Computed properties of LuZrInAl (P4mm)

This crystal was modelled from HfZrInAl (P4mm) by replacing Hf by Lu.

r2SCAN: meta-GGA DFT (our DFT code), gave the structure
HSE06: hybrid DFT (our DFT code), relaxed for itself
PBEsol: plane-wave DFT (our DFT code), relaxed for itself
PET-OMAD-S: machine-learned potential, relaxed for itself

Computing times, on virtual CPUs of a shared AMD EPYC server
Method | k-points | One run
r2SCAN (our DFT code) | 12×12×4 | 45 s on 1 CPU
r2SCAN (VASP) | 12×12×4 | not given
PBEsol (our DFT code) | 12×12×4 | 29 s on 1 CPU
MVS (VASP) | 12×12×4 | not given
r2SCAN+SOC (our DFT code) | 12×12×4 | 93 s on 1 CPU
HSE06 (our DFT code) | 10×10×3 | 76 s on 2 CPUs
PET-OMAD-S | n/a | under 1 s on 1 CPU
One run is the wall time to compute the 4-atom cell from scratch, at fixed geometry with those k-points, plus any analysis of its bands, orbitals and charges, which differs between methods.

The Fermi velocity is from interpolated bands, which at times puts it 10 to 20% too low. HSE06 tends to make a metal's bands too wide and its moments too large, so a GGA is often nearer to measurement. The density of states is a broadened average over interpolated bands, and can be 20% or more from the value at the Fermi level itself.

Property | Method and value
Formation energy (eV/atom) | r2SCAN gives −0.439, HSE06 gives −0.430, PBEsol gives −0.394, PET-OMAD-S gives −0.427
Volume per atom (Å³) | r2SCAN gives 21.62, HSE06 gives 21.79, PBEsol gives 21.02, PET-OMAD-S gives 21.17
Bulk modulus (GPa) | PET-OMAD-S gives 82
Density of states at E_F (states/eV per atom) | r2SCAN gives 0.89, HSE06 gives 0.64, PBEsol gives 0.94
Highest phonon at Γ (cm⁻¹) | PBEsol gives 286, PET-OMAD-S gives 282
Mean Fermi velocity (10⁵ m/s) | r2SCAN gives 3.3, HSE06 gives 4.1, PBEsol gives 3.1

It has no band gap in r2SCAN, and the states at the Fermi level are mainly Lu d and Zr d. It has none in HSE06 either. Local-orbital PBEsol in the program CP2K has no result, as it failed a test of convergence.

At 0 K, PBEsol finds no imaginary vibration at the zone centre.

data_LuZrInAl
_symmetry_space_group_name_H-M 'P4mm'
_symmetry_Int_Tables_number 99
_cell_length_a 3.148
_cell_length_b 3.148
_cell_length_c 8.723
_cell_angle_alpha 90
_cell_angle_beta 90
_cell_angle_gamma 90
loop_
_atom_site_label
_atom_site_fract_x
_atom_site_fract_y
_atom_site_fract_z
Al1 0.5 0.5 0.2355
Zr1 0 0 0.4626
In1 0.5 0.5 0.7217
Lu1 0 0 0.994